Relaxed structures: Sc8C3N

One point defect at a time was put into Sc8C3N: C vacancy; Sc vacancy (next to 3 C); Sc vacancy (next to 2 C and 1 N). The perfect cell has 24 atoms. Its lattice was held, and the atoms relaxed.

Sc8C3N (R-3m), relaxed in r2SCAN:
{"group": "R-3m", "cell": {"a": 6.607, "c": 16.368}, "sites": [["C", "9d", 0, 0.5, 0.5], ["N", "3b", 0, 0, 0.5], ["Sc", "6c", 0, 0, 0.243], ["Sc", "18h", 0.0011, 0.5005, 0.2416]]}

Sc8C3N (R-3m), relaxed in PBEsol:
{"group": "R-3m", "cell": {"a": 6.538, "c": 16.264}, "sites": [["C", "9d", 0, 0.5, 0.5], ["N", "3b", 0, 0, 0.5], ["Sc", "6c", 0, 0, 0.2431], ["Sc", "18h", 0.0015, 0.5008, 0.2415]]}

A neutral C vacancy in Sc8C3N (R-3m), 24-atom cell, relaxed in r2SCAN:
{"group": "C2/m", "cell": {"a": 11.443, "b": 6.607, "c": 11.559, "beta": 109.27}, "sites": [["C", "2d", 0, 0.5, 0.5], ["C", "4e", 0.25, 0.25, 0], ["C", "4f", 0.25, 0.25, 0.5], ["N", "2b", 0, 0.5, 0], ["N", "2c", 0, 0, 0.5], ["Sc", "4i", 0.1277, 0.5, 0.887], ["Sc", "4i", 0.1285, 0, 0.3868], ["Sc", "4i", 0.1288, 0.5, 0.3861], ["Sc", "4i", 0.1331, 0, 0.8823], ["Sc", "8j", 0.1203, 0.2491, 0.6117], ["Sc", "8j", 0.124, 0.2601, 0.116]]}

A neutral C vacancy in Sc8C3N (R-3m), 24-atom cell, relaxed in PBEsol:
{"group": "C2/m", "cell": {"a": 11.325, "b": 6.538, "c": 11.481, "beta": 109.19}, "sites": [["C", "2a", 0, 0, 0], ["C", "4e", 0.25, 0.25, 0], ["C", "4f", 0.25, 0.25, 0.5], ["N", "2b", 0, 0.5, 0], ["N", "2c", 0, 0, 0.5], ["Sc", "4i", 0.1274, 0, 0.3865], ["Sc", "4i", 0.1283, 0.5, 0.8869], ["Sc", "4i", 0.1286, 0, 0.8856], ["Sc", "4i", 0.1327, 0.5, 0.3825], ["Sc", "8j", 0.1203, 0.2511, 0.1121], ["Sc", "8j", 0.1236, 0.2405, 0.6156]]}

A neutral Sc vacancy (next to 3 C) in Sc8C3N (R-3m), 24-atom cell, relaxed in r2SCAN:
{"group": "R3m", "cell": {"a": 6.607, "c": 32.735}, "sites": [["C", "9b", 0.0015, 0.5007, 0.2507], ["C", "9b", 0.1755, 0.3511, 0.0808], ["N", "3a", 0, 0, 0.2481], ["N", "3a", 0, 0, 0.7508], ["Sc", "3a", 0, 0, 0.3759], ["Sc", "3a", 0, 0, 0.6232], ["Sc", "3a", 0, 0, 0.8803], ["Sc", "9b", 0.0071, 0.5036, 0.1188], ["Sc", "9b", 0.1674, 0.3348, 0.9549], ["Sc", "9b", 0.1684, 0.3368, 0.2134], ["Sc", "9b", 0.1713, 0.3426, 0.7148]]}

A neutral Sc vacancy (next to 3 C) in Sc8C3N (R-3m), 24-atom cell, relaxed in PBEsol:
{"group": "R3m", "cell": {"a": 6.538, "c": 32.529}, "sites": [["C", "9b", 0.0169, 0.5085, 0.2523], ["C", "9b", 0.1674, 0.3348, 0.0827], ["N", "3a", 0, 0, 0.2492], ["N", "3a", 0, 0, 0.7515], ["Sc", "3a", 0, 0, 0.1198], ["Sc", "3a", 0, 0, 0.3771], ["Sc", "3a", 0, 0, 0.624], ["Sc", "9b", 0.0018, 0.5009, 0.3787], ["Sc", "9b", 0.0028, 0.5014, 0.12], ["Sc", "9b", 0.0077, 0.5038, 0.6188], ["Sc", "9b", 0.1699, 0.3397, 0.2142]]}

A neutral Sc vacancy (next to 2 C and 1 N) in Sc8C3N (R-3m), 24-atom cell, relaxed in r2SCAN:
23
Lattice="3.3033 5.7215 0 3.3033 -5.7215 0 -3.3033 1.9072 -10.9118" pbc="T T T"
Sc 0.039 -1.889 -9.375
Sc 1.655 0.911 -9.375
Sc -0.015 3.823 -9.403
Sc -1.636 0.945 -9.347
C 1.662 -2.857 -8.152
C 3.305 -0.011 -8.152
C 1.662 2.855 -8.24
N 0.016 -0.009 -8.144
Sc 1.656 -0.956 -6.885
Sc 0.01 1.895 -6.932
Sc 3.311 1.903 -6.913
Sc 1.667 4.765 -6.932
Sc 1.642 2.867 -4.054
Sc 1.633 -2.927 -3.861
Sc -0.057 0.033 -3.904
Sc 3.351 0.049 -3.861
N 3.175 1.981 -2.854
C 0.093 1.967 -2.822
C 1.646 4.657 -2.822
C 1.642 -0.948 -2.705
Sc 1.647 1.01 -1.58
Sc 3.252 3.79 -1.58
Sc 3.334 -1.925 -1.544

A neutral Sc vacancy (next to 2 C and 1 N) in Sc8C3N (R-3m), 24-atom cell, relaxed in PBEsol:
23
Lattice="3.2691 5.6623 0 3.2691 -5.6623 0 -3.2691 1.8874 -10.843" pbc="T T T"
Sc 0.037 -1.867 -9.315
Sc -1.616 0.933 -9.287
Sc 1.635 0.902 -9.315
Sc -0.013 3.782 -9.345
C 1.645 2.825 -8.173
C 1.645 -2.828 -8.104
N 0.017 -0.01 -8.095
C 3.272 -0.01 -8.104
Sc 1.637 -0.945 -6.852
Sc 0.01 1.873 -6.894
Sc 3.278 1.882 -6.873
Sc 1.652 4.717 -6.894
Sc 1.623 2.838 -4.027
Sc -0.051 0.03 -3.89
Sc 1.612 -2.892 -3.844
Sc 3.31 0.05 -3.844
C 0.089 1.946 -2.8
N 3.145 1.959 -2.829
C 1.629 4.612 -2.8
C 1.624 -0.938 -2.689
Sc 1.635 1 -1.561
Sc 3.221 3.747 -1.561
Sc 3.297 -1.904 -1.525
